Relaxed structures: PtGeTe

In PtGeTe, a fraction x of the Te atoms was replaced by S. Every composition used one cell of 12 atoms with 4 of these sites, and the atoms and the lattice relaxed.

PtGeTe (P213), relaxed in GAM (VASP):
{"group": "P2_13", "cell": {"a": 6.452}, "sites": [["Ge", "4a", 0.1193, 0.8807, 0.3807], ["Pt", "4a", 0.0138, 0.0138, 0.0138], ["Te", "4a", 0.1234, 0.6234, 0.8766]]}

PtGeTe (P213), relaxed in r2SCAN+SOC (our DFT code):
{"group": "P2_13", "cell": {"a": 6.293}, "sites": [["Ge", "4a", 0.1216, 0.8784, 0.3784], ["Pt", "4a", 0.0144, 0.0144, 0.0144], ["Te", "4a", 0.1229, 0.6229, 0.8771]]}

PtGeTe (P213), relaxed in PBEsol0 (our DFT code):
{"group": "P2_13", "cell": {"a": 6.206}, "sites": [["Ge", "4a", 0.1218, 0.8782, 0.3782], ["Pt", "4a", 0.0128, 0.0128, 0.0128], ["Te", "4a", 0.1232, 0.6232, 0.8768]]}

PtGeTe (P213), relaxed in optB88-vdW (CP2K):
{"group": "P2_13", "cell": {"a": 6.415}, "sites": [["Ge", "4a", 0.122, 0.878, 0.378], ["Pt", "4a", 0.0169, 0.0169, 0.0169], ["Te", "4a", 0.1239, 0.6239, 0.8761]]}

Pt4Ge4Te3S (R3), relaxed in PBEsol (our DFT code):
{"group": "R3", "cell": {"a": 8.667, "c": 10.836}, "sites": [["Ge", "3a", 0, 0, 0.6096], ["Ge", "9b", 0.0004, 0.7514, 0.1269], ["Pt", "3a", 0, 0, 0.0135], ["Pt", "9b", 0.0007, 0.5136, 0.9972], ["S", "3a", 0, 0, 0.383], ["Te", "9b", 0.0024, 0.2514, 0.8738]]}

Pt4Ge4Te3S (R3), relaxed in r2SCAN+SOC (our DFT code):
{"group": "R3", "cell": {"a": 8.741, "c": 10.855}, "sites": [["Ge", "3a", 0, 0, 0.6087], ["Ge", "9b", 0.0851, 0.6681, 0.7937], ["Pt", "3a", 0, 0, 0.0142], ["Pt", "9b", 0.1543, 0.8186, 0.3299], ["S", "3a", 0, 0, 0.3841], ["Te", "9b", 0.0038, 0.2518, 0.874]]}

Pt2Ge2TeS (P21), relaxed in PBEsol (our DFT code):
{"group": "P2_1", "cell": {"a": 6.074, "b": 6.08, "c": 6.08, "beta": 91.97}, "sites": [["Ge", "2a", 0.1285, 0.6242, 0.8797], ["Ge", "2a", 0.388, 0.3857, 0.3576], ["Pt", "2a", 0.0007, 0.491, 0.2335], ["Pt", "2a", 0.4888, 0.5044, 0.752], ["S", "2a", 0.3843, 0.1154, 0.8673], ["Te", "2a", 0.1226, 0.8794, 0.3736]]}

Pt2Ge2TeS (P21), relaxed in GAM (VASP):
{"group": "P2_1", "cell": {"a": 6.255, "b": 6.297, "c": 6.256, "beta": 91.13}, "sites": [["Ge", "2a", 0.1244, 0.1207, 0.3728], ["Ge", "2a", 0.3964, 0.8945, 0.852], ["Pt", "2a", 0.0083, 0.9881, 0.7341], ["Pt", "2a", 0.4901, 0.0113, 0.2443], ["S", "2a", 0.3851, 0.6084, 0.3666], ["Te", "2a", 0.121, 0.377, 0.8734]]}

Pt2Ge2TeS (P21), relaxed in r2SCAN+SOC (our DFT code):
{"group": "P2_1", "cell": {"a": 6.109, "b": 6.122, "c": 6.117, "beta": 91.47}, "sites": [["Ge", "2a", 0.1264, 0.1232, 0.3777], ["Ge", "2a", 0.3894, 0.8871, 0.8568], ["Pt", "2a", 0.0043, 0.9895, 0.7337], ["Pt", "2a", 0.4884, 0.0069, 0.2487], ["S", "2a", 0.3843, 0.6141, 0.3663], ["Te", "2a", 0.1211, 0.3792, 0.8724]]}

Pt2Ge2TeS (P21), relaxed in PBEsol0 (our DFT code):
{"group": "P2_1", "cell": {"a": 6.029, "b": 6.038, "c": 6.036, "beta": 91.74}, "sites": [["Ge", "2a", 0.1271, 0.1234, 0.3782], ["Ge", "2a", 0.3888, 0.8867, 0.8569], ["Pt", "2a", 0.0014, 0.9914, 0.7345], ["Pt", "2a", 0.4896, 0.0044, 0.2514], ["S", "2a", 0.3841, 0.6147, 0.3667], ["Te", "2a", 0.1216, 0.3793, 0.8731]]}

Pt2Ge2TeS (P21), relaxed in optB88-vdW (CP2K):
{"group": "P2_1", "cell": {"a": 6.209, "b": 6.221, "c": 6.218, "beta": 91.77}, "sites": [["Ge", "2a", 0.1276, 0.1236, 0.3793], ["Ge", "2a", 0.3881, 0.886, 0.8566], ["Pt", "2a", 0.0027, 0.9886, 0.7307], ["Pt", "2a", 0.4866, 0.007, 0.2507], ["S", "2a", 0.384, 0.6152, 0.368], ["Te", "2a", 0.1218, 0.3796, 0.8729]]}

Pt4Ge4TeS3 (R3), relaxed in PBEsol (our DFT code):
{"group": "R3", "cell": {"a": 8.534, "c": 10.138}, "sites": [["Ge", "3a", 0, 0, 0.6307], ["Ge", "9b", 0.0903, 0.6835, 0.7932], ["Pt", "3a", 0, 0, 0.9991], ["Pt", "9b", 0.1712, 0.3429, 0.3319], ["S", "9b", 0.0131, 0.2566, 0.8722], ["Te", "3a", 0, 0, 0.3783]]}

Pt4Ge4TeS3 (R3), relaxed in r2SCAN+SOC (our DFT code):
{"group": "R3", "cell": {"a": 8.569, "c": 10.246}, "sites": [["Ge", "3a", 0, 0, 0.6286], ["Ge", "9b", 0.0913, 0.6851, 0.7939], ["Pt", "3a", 0, 0, 0.0014], ["Pt", "9b", 0.1688, 0.8258, 0.3315], ["S", "9b", 0.0137, 0.2572, 0.8715], ["Te", "3a", 0, 0, 0.3792]]}

PtGeS (P213), relaxed in PBEsol (our DFT code):
{"group": "P2_13", "cell": {"a": 5.861}, "sites": [["Ge", "4a", 0.1154, 0.8846, 0.3846], ["Pt", "4a", 0.0023, 0.4977, 0.5023], ["S", "4a", 0.1149, 0.6149, 0.8851]]}

PtGeS (P213), relaxed in GAM (VASP):
{"group": "P2_13", "cell": {"a": 6.028}, "sites": [["Ge", "4a", 0.1093, 0.8907, 0.3907], ["Pt", "4a", 0.0022, 0.0022, 0.0022], ["S", "4a", 0.1133, 0.6133, 0.8867]]}

PtGeS (P213), relaxed in r2SCAN+SOC (our DFT code):
{"group": "P2_13", "cell": {"a": 5.897}, "sites": [["Ge", "4a", 0.1141, 0.8859, 0.3859], ["Pt", "4a", 0.0001, 0.0001, 0.0001], ["S", "4a", 0.1142, 0.6142, 0.8858]]}

PtGeS (P213), relaxed in PBEsol0 (our DFT code):
{"group": "P2_13", "cell": {"a": 5.823}, "sites": [["Ge", "4a", 0.1146, 0.8854, 0.3854], ["Pt", "4a", 0.0019, 0.4981, 0.5019], ["S", "4a", 0.1146, 0.6146, 0.8854]]}

PtGeS (P213), relaxed in optB88-vdW (CP2K):
{"group": "P2_13", "cell": {"a": 5.973}, "sites": [["Ge", "4a", 0.1149, 0.8851, 0.3851], ["Pt", "4a", 0.0004, 0.4996, 0.5004], ["S", "4a", 0.1146, 0.6146, 0.8854]]}
